Relaxed structures: TaNbO5

Films of TaNbO5 with (010) faces were cut to different thicknesses. Each has the bulk's composition, and bare surfaces. Indices refer to the conventional cell of the ordered crystal (Cm). The in-plane lattice was held at the bulk's, and all atoms relaxed.

The (010) surface of TaNbO5 (Cm), 3.8 Å film, relaxed in PBEsol (Quantum ESPRESSO):
14
Lattice="3.903 0.0004 0 -0.1118 12.9391 0 0 0 14.917" pbc="T T F"
O 1.934 4.564 6.336
O 3.78 2.54 6.383
O 1.888 8.377 6.351
O 0.006 10.405 6.409
Ta 0.065 4.558 6.8
Nb 3.684 8.371 6.834
O -0.039 6.473 6.939
O 0.017 0.004 7.978
Nb 3.74 1.901 8.083
Ta 0.009 11.027 8.117
O 0.062 3.935 8.508
O 3.724 9.009 8.534
O 1.944 1.908 8.566
O 1.878 11.033 8.581

The (010) surface of TaNbO5 (Cm), 5.8 Å film, relaxed in PBEsol (Quantum ESPRESSO):
21
Lattice="3.903 0.0004 0 -0.1118 12.9391 0 0 0 16.834" pbc="T T F"
O 3.828 6.487 5.829
O 1.978 8.333 6.143
O 1.793 4.63 6.232
Ta 3.625 4.736 6.592
Nb 0.227 8.248 6.565
O 3.808 10.133 6.708
O 3.841 2.819 6.793
Nb 0.102 1.845 8.417
O 1.932 1.833 8.417
O 3.616 5.199 8.417
O 0.243 7.867 8.417
O 1.825 10.913 8.417
Ta 3.738 11.016 8.417
O 3.758 12.888 8.417
O 3.841 2.819 10.041
O 3.808 10.133 10.126
Ta 3.625 4.736 10.242
Nb 0.227 8.248 10.269
O 1.793 4.63 10.602
O 1.978 8.333 10.691
O 3.828 6.487 11.005

The (010) surface of TaNbO5 (Cm), 7.7 Å film, relaxed in PBEsol (Quantum ESPRESSO):
28
Lattice="3.903 0.0004 0 -0.1118 12.9391 0 0 0 18.751" pbc="T T F"
O 1.888 8.377 6.244
O 1.867 4.553 6.255
O 3.759 10.325 6.444
O 0.003 2.591 6.46
O 3.818 6.48 6.53
Ta 3.737 4.563 6.682
Nb 0.111 8.383 6.693
O 3.787 12.931 8.024
Nb 0.143 1.866 8.171
Ta 3.702 11.032 8.189
O 1.965 1.962 8.38
O 1.809 10.983 8.375
O 3.813 4.225 8.494
O -0.017 8.774 8.507
O 0.039 2.304 10.244
O 3.758 10.695 10.257
O 1.865 4.513 10.376
O 1.909 8.432 10.371
Ta 3.758 4.562 10.562
Nb 0.087 8.335 10.58
O 3.843 6.461 10.727
Nb 0.167 1.914 12.058
Ta 3.681 11.033 12.069
O 3.874 0.01 12.221
O 3.815 3.856 12.307
O -0.053 9.061 12.291
O 1.944 1.908 12.507
O 1.811 11.023 12.496

The (010) surface of TaNbO5 (Cm), 9.6 Å film, relaxed in PBEsol (Quantum ESPRESSO):
35
Lattice="3.903 0.0004 0 -0.1118 12.9391 0 0 0 20.668" pbc="T T F"
O 1.873 8.429 6.031
O 1.862 4.504 6.068
O 3.811 6.48 6.377
Ta 3.748 4.539 6.524
Nb 0.102 8.423 6.524
O 3.778 10.369 6.547
O 3.861 2.55 6.582
Nb 0.082 1.875 8.342
O 3.784 12.921 8.319
O 3.788 4.378 8.365
O 0.041 8.64 8.374
Ta 3.753 11.007 8.357
O 1.912 2.017 8.474
O 1.845 10.926 8.451
O 3.837 2.516 10.334
O 1.809 4.565 10.334
Ta 3.654 4.562 10.334
O -0.039 6.476 10.334
Nb 0.219 8.326 10.334
O 2.009 8.383 10.334
O -0.072 10.437 10.334
O 1.912 2.017 12.195
O 1.845 10.926 12.217
Nb 0.082 1.875 12.326
O 3.788 4.378 12.303
O 0.041 8.64 12.294
Ta 3.753 11.007 12.311
O 3.784 12.921 12.349
O 3.861 2.55 14.086
Ta 3.748 4.539 14.144
Nb 0.102 8.423 14.144
O 3.778 10.369 14.121
O 3.811 6.48 14.291
O 1.862 4.504 14.6
O 1.873 8.429 14.637
